Computed properties of ZnMnGe (P4/nmm)

This crystal was built from MgMnGe (P4/nmm) by replacing Mg by Zn.

The geometry is from PBEsol (420 eV cutoff) under symmetry constraints. Values from the machine-learned potential PET-OMat-S and r2SCAN follow a separate relaxation.

Computing times, on virtual CPUs of a shared Intel Xeon (Granite Rapids) server
Method | k-points | One run
PBEsol | 9×9×6 | 3.3 min on 1 CPU
r2SCAN | 9×9×6 | 3 min on 1 CPU
PET-OMat-S | n/a | under 1 s on 1 CPU
One run is the wall time to compute the 6-atom cell from scratch, at fixed geometry with those k-points, plus any analysis of its bands, orbitals and charges, which differs between methods.

The formation energy's elemental references include antiferromagnetic fcc Mn. The density of states is a broadened average over interpolated bands, and can be 20% or more from the value at the Fermi level itself. Bulk ZnMnGe was computed with parallel spins. At its relaxed geometry under PBEsol, the lower of two antiparallel starts ends about 30 meV per magnetic atom lower, so the moment, gap and stability given are not the ground state's.

The crystal is tetragonal (P4/nmm). Its primitive cell in extended XYZ format, in Å:
6
Lattice="3.7633 0 0 0 3.7633 0 0 0 5.9636" pbc="T T T"
Zn 0 1.882 1.145
Zn 1.882 0 4.818
Mn 0 0 2.982
Mn 1.882 1.882 2.982
Ge 1.882 0 1.36
Ge 0 1.882 4.604

Property | PBEsol | PET-OMat-S | r2SCAN
Formation energy (eV/atom) | −0.084 | −0.096 | n/a
Spin moment per atom (μB) | 0.61 | n/a | 1.08
Volume per atom (Å³) | 14.08 | 14.84 | n/a
Bulk modulus (GPa) | 121 | 107 | n/a
Density of states at E_F (states/eV per atom) | 0.58 | n/a | 0.41
Shear modulus (GPa) | 53 | 51 | n/a
Debye temperature from elasticity (K) | 365 | 358 | n/a
Highest phonon at Γ (cm⁻¹) | 285 | 267 | n/a

It has no band gap in PBEsol, and the states at the Fermi level are mainly Mn d.

At 0 K, PBEsol finds no imaginary vibration at the zone centre.